Relaxed structures: MgYSn2

One point defect at a time was put into MgYSn2: Mg vacancy; Mg-on-Y antisite (12-fold site). The perfect cell has 32 atoms. Its lattice was held, and the atoms relaxed.

MgYSn2 (I-42m), relaxed in r2SCAN+rVV10:
{"group": "I-42m", "cell": {"a": 8.151, "c": 11.902}, "sites": [["Mg", "8i", 0.1649, 0.1649, 0.6068], ["Sn", "8f", 0, 0.3198, 0], ["Sn", "8i", 0.1942, 0.1942, 0.3388], ["Y", "4d", 0, 0.5, 0.25], ["Y", "4e", 0, 0, 0.1563]]}

A neutral Mg vacancy in MgYSn2 (I-42m), 32-atom cell, relaxed in r2SCAN:
31
Lattice="-8.1815 0 0 0 8.1815 0 0 0 -11.9485" pbc="T T T"
Mg -5.45 2.742 -10.676
Mg -2.742 5.45 -10.676
Y -0.029 0.029 -10.102
Sn -5.677 5.677 -10.044
Sn -2.466 2.466 -9.927
Y -8.178 4.082 -8.976
Y -4.082 8.178 -8.976
Sn -6.582 1.582 -7.907
Sn -1.582 6.582 -7.907
Y -4.089 4.089 -7.845
Mg -6.819 6.819 -7.28
Mg -1.335 1.335 -7.215
Sn -4.093 1.455 -5.973
Sn -6.689 4.102 -5.956
Sn -1.455 4.093 -5.973
Sn -4.102 6.689 -5.956
Mg -6.834 1.354 -4.692
Mg -1.354 6.834 -4.692
Sn -1.593 1.593 -4.064
Y -4.037 4.037 -4.05
Sn -6.575 6.575 -4.028
Y -4.083 0.027 -2.984
Y -0.027 4.083 -2.984
Y -0.018 0.018 -1.898
Sn -5.667 2.499 -1.915
Sn -2.499 5.667 -1.915
Mg -5.446 5.446 -1.249
Sn -2.622 0.042 -0.041
Sn -5.556 0.061 -0.032
Sn -0.042 2.622 -0.041
Sn -0.061 5.556 -0.032

A neutral Mg vacancy in MgYSn2 (I-42m), 32-atom cell, relaxed in PBEsol:
31
Lattice="-8.103 0 0 0 8.103 0 0 0 -11.8394" pbc="T T T"
Mg -5.397 2.729 -10.598
Mg -2.729 5.397 -10.598
Y -0.029 0.029 -10.006
Sn -5.642 5.642 -9.92
Sn -2.442 2.442 -9.849
Y -4.044 0.002 -8.896
Y -0.002 4.044 -8.896
Sn -6.505 1.587 -7.859
Sn -1.587 6.505 -7.859
Y -4.044 4.044 -7.782
Mg -6.774 6.774 -7.199
Mg -1.313 1.313 -7.149
Sn -4.053 1.454 -5.914
Sn -6.609 4.054 -5.909
Sn -1.454 4.053 -5.914
Sn -4.054 6.609 -5.909
Mg -6.79 1.328 -4.64
Mg -1.328 6.79 -4.64
Y -4.005 4.005 -4.016
Sn -6.497 6.497 -3.983
Sn -1.611 1.611 -3.948
Y -4.05 0.008 -2.96
Y -0.008 4.05 -2.96
Y -0.001 0.001 -1.877
Sn -5.607 2.455 -1.904
Sn -2.455 5.607 -1.904
Mg -5.369 5.369 -1.244
Sn -2.583 0.078 -0.06
Sn -0.078 2.583 -0.06
Sn -5.518 0.03 -0.021
Sn -0.03 5.518 -0.021

A neutral Mg vacancy in MgYSn2 (I-42m), 32-atom cell, relaxed in r2SCAN+rVV10:
31
Lattice="-8.1507 0 0 0 8.1507 0 0 0 -11.902" pbc="T T T"
Mg -5.43 2.735 -10.641
Mg -2.735 5.43 -10.641
Y -0.027 0.027 -10.061
Sn -5.659 5.659 -10.001
Sn -2.461 2.461 -9.898
Y -8.149 4.067 -8.941
Y -4.067 8.149 -8.941
Sn -6.556 1.579 -7.878
Sn -1.579 6.556 -7.878
Y -4.073 4.073 -7.816
Mg -1.328 1.328 -7.188
Mg -6.797 6.797 -7.245
Sn -4.077 1.451 -5.949
Sn -6.661 4.084 -5.933
Sn -1.451 4.077 -5.949
Sn -4.084 6.661 -5.933
Mg -6.81 1.344 -4.674
Mg -1.344 6.81 -4.674
Sn -1.59 1.59 -4.041
Y -4.022 4.022 -4.033
Sn -6.547 6.547 -4.013
Y -4.066 0.025 -2.972
Y -0.025 4.066 -2.972
Y -0.015 0.015 -1.889
Sn -5.643 2.488 -1.903
Sn -2.488 5.643 -1.903
Mg -5.422 5.422 -1.245
Sn -5.537 0.054 -0.029
Sn -2.61 0.056 -0.044
Sn -0.056 2.61 -0.044
Sn -0.054 5.537 -0.029

A neutral Mg-on-Y antisite (12-fold site) in MgYSn2 (I-42m), 32-atom cell, relaxed in r2SCAN:
{"group": "P-4", "cell": {"a": 8.181, "c": 11.948}, "sites": [["Mg", "1b", 0, 0, 0.5], ["Mg", "4h", 0.1648, 0.3286, 0.6396], ["Mg", "4h", 0.1651, 0.664, 0.8556], ["Sn", "4h", 0.0042, 0.1797, 0.2501], ["Sn", "4h", 0.1931, 0.6978, 0.5879], ["Sn", "4h", 0.1951, 0.3049, 0.9112], ["Sn", "4h", 0.3203, 0.5021, 0.2506], ["Y", "1a", 0, 0, 0], ["Y", "1c", 0.5, 0.5, 0], ["Y", "1d", 0.5, 0.5, 0.5], ["Y", "2g", 0, 0.5, 0.0923], ["Y", "2g", 0, 0.5, 0.4065]]}

A neutral Mg-on-Y antisite (12-fold site) in MgYSn2 (I-42m), 32-atom cell, relaxed in PBEsol:
{"group": "P-4", "cell": {"a": 8.103, "c": 11.839}, "sites": [["Mg", "1b", 0, 0, 0.5], ["Mg", "4h", 0.1622, 0.6617, 0.8546], ["Mg", "4h", 0.163, 0.3335, 0.6409], ["Sn", "4h", 0.0021, 0.1817, 0.2493], ["Sn", "4h", 0.1949, 0.7003, 0.586], ["Sn", "4h", 0.1975, 0.3027, 0.9136], ["Sn", "4h", 0.3185, 0.501, 0.2505], ["Y", "1a", 0, 0, 0], ["Y", "1c", 0.5, 0.5, 0], ["Y", "1d", 0.5, 0.5, 0.5], ["Y", "2g", 0, 0.5, 0.0918], ["Y", "2g", 0, 0.5, 0.4062]]}

A neutral Mg-on-Y antisite (12-fold site) in MgYSn2 (I-42m), 32-atom cell, relaxed in r2SCAN+rVV10:
{"group": "P-4", "cell": {"a": 8.151, "c": 11.902}, "sites": [["Mg", "1b", 0, 0, 0.5], ["Mg", "4h", 0.1644, 0.3292, 0.6401], ["Mg", "4h", 0.1646, 0.6633, 0.8553], ["Sn", "4h", 0.0044, 0.1799, 0.2501], ["Sn", "4h", 0.1933, 0.6982, 0.5877], ["Sn", "4h", 0.1954, 0.3046, 0.9113], ["Sn", "4h", 0.3201, 0.5022, 0.2505], ["Y", "1a", 0, 0, 0], ["Y", "1c", 0.5, 0.5, 0], ["Y", "1d", 0.5, 0.5, 0.5], ["Y", "2g", 0, 0.5, 0.0924], ["Y", "2g", 0, 0.5, 0.4065]]}
